Magnetic moments of BaCa2V2O7 (Cmcm)

The starting structure is that of Ca3Mn2O7 (Cmc21), with Mn replaced by V, and the Ca on one of its sites replaced by Ba.

VASP relaxed the atoms and the lattice in PBE+U, with PBE PAW potentials (O, Ca_pv, V_pv, Ba_sv_GW), a 520 eV cutoff, Gaussian smearing of 0.05 eV, U = 3.25 eV on V d and 4×4×4 k-points along the computed cell's own vectors. r2SCAN was run once at that geometry, with no U, from the same starting spins. The spins are collinear and spin–orbit coupling is left out, so no moment has an orbital part. An atom's moment is the part within a sphere round it, so the atoms' moments needn't add up to the cell's. In a test, such moments on V to Ni lay typically 0.2 to 0.4 μB from measured ordered moments. In a test, a search of spin orders like the one below ended with antiparallel spins for three in four known antiferromagnets, and with parallel ones for seven in eight ferromagnets.

Computing times, on virtual CPUs of a shared Intel Xeon server
Method | k-points | Work | Runs | Total CPU time
PBE+U (VASP) | 4×4×4 | 1 cell of 24 atoms, relaxed | 6 | 8.3 h
r2SCAN (VASP) | 4×4×4 | 1 cell of 24 atoms, fixed geometry | 1 | 3.3 h
A total includes any relaxation, mostly from another method's geometry, and further runs for band edges, spin states, other properties or references, whose cells and meshes can differ.

A machine-learned potential finds that the relaxed structure, once disturbed, distorts and gains about 8 meV per atom or more. The PBE+U formation energy is against the pure elements, each relaxed by the same method but with no U on V. It includes the fitted corrections of Wang et al. (2021) that the Materials Project uses: −0.687 eV for each O and −1.700 eV for each V. In a test on known compounds, such values lay typically 0.05 eV per atom from measured enthalpies, and over 0.18 in one case of ten. It doesn't show whether the crystal is stable against other compounds.

Net spin moment of the 24-atom cell: PBE+U gives 0.00 μB, r2SCAN gives 0.01 μB
Formation energy: PBE+U gives −2.978 eV/atom
Volume: PBE+U gives 12.75 Å³ per atom

In PBE+U the state given has antiparallel spins that cancel, and a gap at the computed k-points. Its spins started with sizes of 3 μB on V. The crystal was first relaxed from a start with parallel spins, and two other patterns of signs were then tried at that geometry. The lower lay 29 meV per atom of V below the first state, so it was relaxed in its turn and is the one given. The first had parallel spins, with a net moment of 4.00 μB for this cell. An order that wasn't tried may lie lower. The relaxation kept the symmetry of the atoms and their starting spins. Any distortions of under 0.02 Å were then averaged out. The crystal started in the space group Cmc21 and ended in Cmcm. That change may belong to this one state at 0 K, and need not be seen in a sample.

The crystal is orthorhombic (Cmcm). Its 24-atom cell in extended XYZ format, in Å:
24
Lattice="9.6096 -2.8275 0 9.6096 2.8275 0 0 0 5.6294" pbc="T T T"
O 9.61 1.297 1.417
O 9.61 -1.297 4.231
O 1.908 0 2.824
O 1.908 0 0.009
O 17.311 0 0.009
O 17.311 0 2.824
O 11.756 0 2.824
O 11.756 0 0.009
O 7.463 0 0.009
O 7.463 0 2.824
O 13.473 1.671 1.417
O 13.473 -1.671 4.231
O 5.746 -1.671 4.231
O 5.746 1.671 1.417
Ca 6.117 -1.523 1.417
Ca 6.117 1.523 4.231
Ca 13.102 1.523 4.231
Ca 13.102 -1.523 1.417
V 7.574 1.412 1.417
V 7.574 -1.412 4.231
V 11.645 -1.412 4.231
V 11.645 1.412 1.417
Ba 9.61 -1.424 1.417
Ba 9.61 1.424 4.231

Spin moments in μB, in the same order of atoms:
PBE+U: 0.00 0.00 0.00 0.00 0.00 0.00 0.00 0.00 0.00 0.00 0.04 −0.04 0.04 −0.04 0.00 0.00 0.00 0.00 0.98 −0.98 0.98 −0.98 0.00 0.00
r2SCAN: 0.00 0.00 0.00 0.00 0.00 0.00 0.00 0.00 0.00 0.00 −0.04 0.04 −0.04 0.04 0.00 0.00 0.00 0.00 −0.90 0.90 −0.90 0.90 0.00 0.00